Relaxed structures: Ti16Ta4Al8C11Cl

A second Cl atom was put on C sites at different distances from the first, in Cl-doped Ti4TaAl2C3. All runs used one cell of 40 atoms, in which the atoms and the lattice relaxed.

Ti16Ta4Al8C11Cl (R3m), relaxed in r2SCAN:
{"group": "R3m", "cell": {"a": 6.178, "c": 48.661}, "sites": [["Al", "3a", 0, 0, 0.4054], ["Al", "3a", 0, 0, 0.5953], ["Al", "9b", 0.0042, 0.5021, 0.4043], ["Al", "9b", 0.1689, 0.3377, 0.9297], ["C", "3a", 0, 0, 0.1395], ["C", "3a", 0, 0, 0.8588], ["C", "9b", 0.0002, 0.5001, 0.1395], ["C", "9b", 0.1667, 0.3334, 0.3336], ["C", "9b", 0.1668, 0.3337, 0.1922], ["Cl", "3a", 0, 0, 0.0001], ["Ta", "3a", 0, 0, 0.2166], ["Ta", "9b", 0.1669, 0.3339, 0.55], ["Ti", "3a", 0, 0, 0.3091], ["Ti", "3a", 0, 0, 0.4998], ["Ti", "3a", 0, 0, 0.6908], ["Ti", "3a", 0, 0, 0.7845], ["Ti", "9b", 0.0007, 0.5003, 0.7843], ["Ti", "9b", 0.0253, 0.5127, 0.3077], ["Ti", "9b", 0.1667, 0.3334, 0.8332], ["Ti", "9b", 0.1797, 0.3594, 0.0257]]}

Ti16Ta4Al8C11Cl (R3m), relaxed in PBEsol:
{"group": "R3m", "cell": {"a": 6.145, "c": 48.323}, "sites": [["Al", "3a", 0, 0, 0.4054], ["Al", "3a", 0, 0, 0.5954], ["Al", "9b", 0.0033, 0.5017, 0.4043], ["Al", "9b", 0.1686, 0.3371, 0.9298], ["C", "3a", 0, 0, 0.1396], ["C", "3a", 0, 0, 0.8586], ["C", "9b", 0.0002, 0.5001, 0.1395], ["C", "9b", 0.1667, 0.3334, 0.3336], ["C", "9b", 0.1668, 0.3336, 0.1919], ["Cl", "3a", 0, 0, 0.0002], ["Ta", "3a", 0, 0, 0.2164], ["Ta", "9b", 0.1669, 0.3338, 0.5498], ["Ti", "3a", 0, 0, 0.3093], ["Ti", "3a", 0, 0, 0.4997], ["Ti", "3a", 0, 0, 0.6909], ["Ti", "3a", 0, 0, 0.7845], ["Ti", "9b", 0.0007, 0.5004, 0.7844], ["Ti", "9b", 0.0243, 0.5122, 0.308], ["Ti", "9b", 0.1667, 0.3334, 0.8331], ["Ti", "9b", 0.1792, 0.3585, 0.0256]]}

Ti8Ta2Al4C5Cl (Pm), close pair, relaxed in r2SCAN:
{"group": "Pm", "cell": {"a": 5.405, "b": 3.082, "c": 16.445, "beta": 95.92}, "sites": [["Al", "1a", 0.0953, 0, 0.7869], ["Al", "1a", 0.9034, 0, 0.2144], ["Al", "1b", 0.42, 0.5, 0.2192], ["Al", "1b", 0.5814, 0.5, 0.783], ["C", "1a", 0.3581, 0, 0.5757], ["C", "1a", 0.5, 0, 0.0002], ["C", "1a", 0.6411, 0, 0.4195], ["C", "1b", 0.1419, 0.5, 0.4196], ["C", "1b", 0.8568, 0.5, 0.5755], ["Cl", "1b", 0.0001, 0.5, 0.0007], ["Ta", "1a", 0.7136, 0, 0.6484], ["Ta", "1b", 0.2121, 0.5, 0.6479], ["Ti", "1a", 0.0003, 0, 0.4994], ["Ti", "1a", 0.2341, 0, 0.0872], ["Ti", "1a", 0.2873, 0, 0.3543], ["Ti", "1a", 0.7675, 0, 0.9136], ["Ti", "1b", 0.3298, 0.5, 0.9223], ["Ti", "1b", 0.4999, 0.5, 0.4993], ["Ti", "1b", 0.6682, 0.5, 0.0777], ["Ti", "1b", 0.7891, 0.5, 0.3551]]}

Ti8Ta2Al4C5Cl (Pm), close pair, relaxed in PBEsol:
{"group": "Pm", "cell": {"a": 5.372, "b": 3.07, "c": 16.301, "beta": 96.02}, "sites": [["Al", "1a", 0.4172, 0, 0.2188], ["Al", "1a", 0.5843, 0, 0.7839], ["Al", "1b", 0.0952, 0.5, 0.7875], ["Al", "1b", 0.9043, 0.5, 0.2144], ["C", "1a", 0.1416, 0, 0.4195], ["C", "1a", 0.8569, 0, 0.5751], ["C", "1b", 0.3579, 0.5, 0.5753], ["C", "1b", 0.5001, 0.5, 0.0004], ["C", "1b", 0.6409, 0.5, 0.4195], ["Cl", "1a", 0.0002, 0, 0.0009], ["Ta", "1a", 0.2125, 0, 0.6477], ["Ta", "1b", 0.7137, 0.5, 0.6481], ["Ti", "1a", 0.329, 0, 0.9231], ["Ti", "1a", 0.4997, 0, 0.499], ["Ti", "1a", 0.6692, 0, 0.0774], ["Ti", "1a", 0.7886, 0, 0.355], ["Ti", "1b", 0.0001, 0.5, 0.4991], ["Ti", "1b", 0.2307, 0.5, 0.0856], ["Ti", "1b", 0.2868, 0.5, 0.3543], ["Ti", "1b", 0.7711, 0.5, 0.9156]]}

Ti8Ta2Al4C5Cl (R3m), middle pair, relaxed in r2SCAN:
{"group": "R3m", "cell": {"a": 6.212, "c": 48.932}, "sites": [["Al", "3a", 0, 0, 0.4041], ["Al", "3a", 0, 0, 0.5967], ["Al", "9b", 0.006, 0.503, 0.4033], ["Al", "9b", 0.1706, 0.3413, 0.9296], ["C", "3a", 0, 0, 0.1397], ["C", "9b", 0.0001, 0.5, 0], ["C", "9b", 0.0005, 0.5002, 0.1406], ["C", "9b", 0.0027, 0.5014, 0.8601], ["Cl", "3a", 0, 0, 0.0002], ["Cl", "3a", 0, 0, 0.8612], ["Ta", "3a", 0, 0, 0.7828], ["Ta", "9b", 0.1678, 0.3356, 0.1155], ["Ti", "3a", 0, 0, 0.2159], ["Ti", "3a", 0, 0, 0.3097], ["Ti", "3a", 0, 0, 0.4998], ["Ti", "3a", 0, 0, 0.6907], ["Ti", "9b", 0.0249, 0.5125, 0.3082], ["Ti", "9b", 0.031, 0.5155, 0.2184], ["Ti", "9b", 0.1761, 0.3522, 0.8318], ["Ti", "9b", 0.1795, 0.359, 0.0255]]}

Ti8Ta2Al4C5Cl (R3m), middle pair, relaxed in PBEsol:
{"group": "R3m", "cell": {"a": 6.176, "c": 48.585}, "sites": [["Al", "3a", 0, 0, 0.4034], ["Al", "3a", 0, 0, 0.596], ["Al", "9b", 0.0062, 0.5031, 0.4038], ["Al", "9b", 0.169, 0.338, 0.9301], ["C", "3a", 0, 0, 0.8601], ["C", "9b", 0.1667, 0.3334, 0.3334], ["C", "9b", 0.1669, 0.3339, 0.1926], ["C", "9b", 0.1679, 0.3358, 0.4732], ["Cl", "3a", 0, 0, 0.1387], ["Cl", "3a", 0, 0, 0.9999], ["Ta", "3a", 0, 0, 0.2171], ["Ta", "9b", 0.0021, 0.501, 0.2176], ["Ti", "3a", 0, 0, 0.3094], ["Ti", "3a", 0, 0, 0.5002], ["Ti", "3a", 0, 0, 0.6904], ["Ti", "3a", 0, 0, 0.7841], ["Ti", "9b", 0.0171, 0.5085, 0.5012], ["Ti", "9b", 0.0245, 0.5122, 0.3081], ["Ti", "9b", 0.1787, 0.3573, 0.025], ["Ti", "9b", 0.1815, 0.363, 0.1152]]}

Ti8Ta2Al4C5Cl (Cm), far pair, relaxed in r2SCAN:
{"group": "Cm", "cell": {"a": 10.758, "b": 6.21, "c": 16.697, "beta": 102.4}, "sites": [["Al", "2a", 0.0976, 0.5, 0.7855], ["Al", "2a", 0.1002, 0, 0.7934], ["Al", "2a", 0.4008, 0.5, 0.2091], ["Al", "2a", 0.4037, 0, 0.2131], ["Al", "4b", 0.1547, 0.2525, 0.21], ["Al", "4b", 0.344, 0.2498, 0.7888], ["C", "2a", 0.1395, 0.5, 0.4191], ["C", "2a", 0.1406, 0, 0.4219], ["C", "2a", 0.3585, 0.5, 0.5803], ["C", "2a", 0.5, 0, 0.0002], ["C", "4b", 0.1107, 0.2522, 0.5803], ["C", "4b", 0.2501, 0.2498, 0.0001], ["C", "4b", 0.3906, 0.2497, 0.4217], ["Cl", "2a", 0.0003, 0, 0.0001], ["Cl", "2a", 0.3614, 0, 0.5837], ["Ta", "2a", 0.2823, 0, 0.348], ["Ta", "2a", 0.2838, 0.5, 0.347], ["Ta", "4b", 0.0316, 0.2473, 0.3466], ["Ti", "2a", 0.0079, 0.5, 0.4955], ["Ti", "2a", 0.1907, 0.5, 0.0724], ["Ti", "2a", 0.2022, 0, 0.6547], ["Ti", "2a", 0.205, 0, 0.0762], ["Ti", "2a", 0.2163, 0.5, 0.6479], ["Ti", "2a", 0.2953, 0.5, 0.925], ["Ti", "2a", 0.3102, 0, 0.9287], ["Ti", "2a", 0.4996, 0.5, 0.4994], ["Ti", "4b", 0.0646, 0.2707, 0.9243], ["Ti", "4b", 0.2438, 0.2641, 0.4956], ["Ti", "4b", 0.4358, 0.2307, 0.0764], ["Ti", "4b", 0.4763, 0.2743, 0.6555]]}

Ti8Ta2Al4C5Cl (Cm), far pair, relaxed in PBEsol:
{"group": "Cm", "cell": {"a": 10.696, "b": 6.174, "c": 16.58, "beta": 102.41}, "sites": [["Al", "2a", 0.0969, 0.5, 0.7853], ["Al", "2a", 0.0996, 0, 0.793], ["Al", "2a", 0.4011, 0.5, 0.2089], ["Al", "2a", 0.4038, 0, 0.2127], ["Al", "4b", 0.1543, 0.2522, 0.2097], ["Al", "4b", 0.3445, 0.2497, 0.7886], ["C", "2a", 0.1398, 0.5, 0.4197], ["C", "2a", 0.1407, 0, 0.4225], ["C", "2a", 0.3587, 0.5, 0.5802], ["C", "2a", 0.5, 0, 0.0001], ["C", "4b", 0.1106, 0.252, 0.5803], ["C", "4b", 0.25, 0.2499, 0.9999], ["C", "4b", 0.3909, 0.2499, 0.4223], ["Cl", "2a", 0.0001, 0, 0.9997], ["Cl", "2a", 0.3616, 0, 0.5842], ["Ta", "2a", 0.2825, 0, 0.3484], ["Ta", "2a", 0.2839, 0.5, 0.3476], ["Ta", "4b", 0.0319, 0.2476, 0.3473], ["Ti", "2a", 0.0073, 0.5, 0.4964], ["Ti", "2a", 0.1906, 0.5, 0.072], ["Ti", "2a", 0.2027, 0, 0.654], ["Ti", "2a", 0.2041, 0, 0.0754], ["Ti", "2a", 0.2163, 0.5, 0.648], ["Ti", "2a", 0.2958, 0.5, 0.9251], ["Ti", "2a", 0.3101, 0, 0.9285], ["Ti", "2a", 0.4997, 0.5, 0.4996], ["Ti", "4b", 0.0643, 0.2698, 0.9246], ["Ti", "4b", 0.2445, 0.2628, 0.4965], ["Ti", "4b", 0.4358, 0.2316, 0.0756], ["Ti", "4b", 0.4756, 0.2733, 0.6546]]}
